Relaxed structures: Cs2UO2Cl4

One point defect at a time was put into Cs2UO2Cl4: Cl vacancy; U vacancy. The perfect cell has 36 atoms. In each cell the atoms and the lattice relaxed.

Cs2UO2Cl4 (C2/m), relaxed in PBEsol:
{"group": "C2/m", "cell": {"a": 11.874, "b": 7.607, "c": 5.814, "beta": 100.97}, "sites": [["Cl", "8j", 0.0995, 0.2471, 0.2967], ["Cs", "4i", 0.1672, 0, 0.8222], ["O", "4i", 0.1202, 0.5, 0.7385], ["U", "2d", 0, 0.5, 0.5]]}

A neutral Cl vacancy in Cs2UO2Cl4 (C2/m), 36-atom cell, spin-polarized, relaxed in PBEsol:
35
Lattice="1.1153 7.5321 -5.6009 -1.0898 7.7264 5.8692 11.8901 0.0168 -0.2024" pbc="T T T"
U 1.199 7.551 -5.546
O 2.335 7.339 -4.169
Cs 8.866 7.526 -3.89
Cs 10.298 3.645 -1.938
Cs 10.229 11.316 -1.786
Cs 4.195 7.441 -1.681
O 4.836 4.085 -1.462
O 10.659 7.817 -1.367
Cl 7.097 9.544 -1.402
Cl 7.033 1.712 -1.166
Cl 7.501 5.876 -1.171
O 4.694 11.677 -1.236
Cl 1.228 5.655 -1.131
Cl 7.442 13.342 -1.074
Cl 1.369 13.324 -0.962
Cl 1.73 1.912 -0.89
Cl 1.458 9.529 -0.931
U 6.056 3.973 -0.14
U 11.858 7.635 -0.041
U 5.933 11.468 0.051
Cl 10.622 1.958 1.113
Cl 10.364 5.731 1.063
Cl 10.479 13.351 1.125
O 7.188 3.772 1.244
Cl 4.49 9.531 1.18
Cl 4.529 5.631 1.266
Cl 10.602 9.584 1.272
O 7.166 11.248 1.343
Cl 4.741 13.474 1.371
O 1.172 7.43 1.483
Cs 7.592 7.832 1.858
Cs 1.468 4.022 1.981
Cs 1.678 11.553 2.027
Cs 3.207 7.467 3.818
O 9.749 7.998 4.35

A neutral U vacancy in Cs2UO2Cl4 (C2/m), 36-atom cell, relaxed in PBEsol:
{"group": "C2/m", "cell": {"a": 11.877, "b": 14.919, "c": 12.197, "beta": 93.21}, "sites": [["Cl", "8j", 0.1187, 0.3693, 0.1098], ["Cl", "8j", 0.1216, 0.1231, 0.5986], ["Cl", "8j", 0.1227, 0.3793, 0.6022], ["Cl", "8j", 0.127, 0.1267, 0.0972], ["Cs", "4i", 0.1221, 0, 0.3445], ["Cs", "4i", 0.1319, 0.5, 0.3428], ["Cs", "8j", 0.1243, 0.2468, 0.8458], ["O", "4i", 0.0132, 0.5, 0.0473], ["O", "4i", 0.0817, 0, 0.8816], ["O", "8j", 0.087, 0.252, 0.3854], ["U", "2a", 0, 0, 0], ["U", "4h", 0, 0.2523, 0.5]]}
